Relaxed structures: PdSeS

In PdSeS, a fraction x of the Pd atoms was replaced by Pt. Every composition used one cell of 12 atoms with 4 of these sites, and the atoms and the lattice relaxed.

PdSeS (P21/c), relaxed in PBEsol (GPAW) (doubtful):
{"group": "P2_1/c", "cell": {"a": 7.205, "b": 5.639, "c": 5.743, "beta": 91.54}, "sites": [["Pd", "2a", 0, 0, 0], ["Pd", "2d", 0.5, 0, 0.5], ["S", "4e", 0.4222, 0.607, 0.3868], ["Se", "4e", 0.1091, 0.1075, 0.3879]]}

Pd3PtSe4S4 (P-1), relaxed in PBEsol (GPAW):
{"group": "P-1", "cell": {"a": 5.563, "b": 5.69, "c": 7.66, "alpha": 88.39, "beta": 89.8, "gamma": 89.94}, "sites": [["Pd", "1a", 0, 0, 0], ["Pd", "1e", 0.5, 0.5, 0], ["Pd", "1g", 0, 0.5, 0.5], ["Pt", "1f", 0.5, 0, 0.5], ["S", "2i", 0.11, 0.8845, 0.5752], ["S", "2i", 0.3921, 0.382, 0.5758], ["Se", "2i", 0.1046, 0.6111, 0.1057], ["Se", "2i", 0.3943, 0.1113, 0.1055]]}

Pd3PtSe4S4 (P-1), relaxed in LDA (SIESTA) (doubtful: it relaxed to a cell whose proportions differ from the given one's by over 8%):
{"group": "P-1", "cell": {"a": 5.64, "b": 5.754, "c": 6.986, "alpha": 88.32, "beta": 89.85, "gamma": 89.9}, "sites": [["Pd", "1a", 0, 0, 0], ["Pd", "1e", 0.5, 0.5, 0], ["Pd", "1g", 0, 0.5, 0.5], ["Pt", "1f", 0.5, 0, 0.5], ["S", "2i", 0.1082, 0.8887, 0.5843], ["S", "2i", 0.3949, 0.3856, 0.5847], ["Se", "2i", 0.1058, 0.6111, 0.1196], ["Se", "2i", 0.3931, 0.1117, 0.1195]]}

PdPtSe2S2 (P-1), relaxed in PBEsol (GPAW) (doubtful):
{"group": "P-1", "cell": {"a": 5.545, "b": 5.681, "c": 7.88, "alpha": 92.26, "beta": 90.81, "gamma": 90.0}, "sites": [["Pd", "1a", 0, 0, 0], ["Pd", "1g", 0, 0.5, 0.5], ["Pt", "1e", 0.5, 0.5, 0], ["Pt", "1f", 0.5, 0, 0.5], ["S", "2i", 0.1092, 0.8825, 0.4265], ["S", "2i", 0.3904, 0.38, 0.4261], ["Se", "2i", 0.1043, 0.6101, 0.8968], ["Se", "2i", 0.3939, 0.1103, 0.8961]]}

PdPtSe2S2 (P-1), relaxed in LDA (SIESTA) (doubtful: it relaxed to a cell whose proportions differ from the given one's by over 8%):
{"group": "P-1", "cell": {"a": 5.603, "b": 5.728, "c": 7.195, "alpha": 87.84, "beta": 89.26, "gamma": 89.96}, "sites": [["Pd", "1a", 0, 0, 0], ["Pd", "1g", 0, 0.5, 0.5], ["Pt", "1e", 0.5, 0.5, 0], ["Pt", "1f", 0.5, 0, 0.5], ["S", "2i", 0.1074, 0.8865, 0.5821], ["S", "2i", 0.3931, 0.3834, 0.582], ["Se", "2i", 0.1044, 0.6099, 0.1177], ["Se", "2i", 0.3937, 0.1101, 0.1183]]}

PdPt3Se4S4 (P-1), relaxed in PBEsol (GPAW):
{"group": "P-1", "cell": {"a": 5.515, "b": 5.656, "c": 8.13, "alpha": 92.58, "beta": 90.51, "gamma": 90.05}, "sites": [["Pd", "1a", 0, 0, 0], ["Pt", "1e", 0.5, 0.5, 0], ["Pt", "1f", 0.5, 0, 0.5], ["Pt", "1g", 0, 0.5, 0.5], ["S", "2i", 0.1096, 0.8791, 0.4266], ["S", "2i", 0.3885, 0.379, 0.4268], ["Se", "2i", 0.1036, 0.6085, 0.8985], ["Se", "2i", 0.396, 0.1087, 0.8978]]}

PdPt3Se4S4 (P-1), relaxed in LDA (SIESTA):
{"group": "P-1", "cell": {"a": 5.511, "b": 5.665, "c": 7.635, "alpha": 93.09, "beta": 90.48, "gamma": 90.03}, "sites": [["Pd", "1a", 0, 0, 0], ["Pt", "1e", 0.5, 0.5, 0], ["Pt", "1f", 0.5, 0, 0.5], ["Pt", "1g", 0, 0.5, 0.5], ["S", "2i", 0.1077, 0.8797, 0.419], ["S", "2i", 0.3905, 0.3796, 0.4192], ["Se", "2i", 0.1012, 0.6063, 0.8851], ["Se", "2i", 0.3981, 0.1059, 0.8843]]}

PtSeS (P21/c), relaxed in PBEsol (GPAW):
{"group": "P2_1/c", "cell": {"a": 8.21, "b": 5.515, "c": 5.66, "beta": 93.62}, "sites": [["Pt", "2a", 0, 0, 0], ["Pt", "2d", 0.5, 0, 0.5], ["S", "4e", 0.4277, 0.6107, 0.3769], ["Se", "4e", 0.101, 0.1046, 0.3933]]}

PtSeS (P21/c), relaxed in LDA (SIESTA):
{"group": "P2_1/c", "cell": {"a": 7.743, "b": 5.501, "c": 5.665, "beta": 94.31}, "sites": [["Pt", "2a", 0, 0, 0], ["Pt", "2d", 0.5, 0, 0.5], ["S", "4e", 0.4202, 0.6087, 0.377], ["Se", "4e", 0.1147, 0.1015, 0.3969]]}
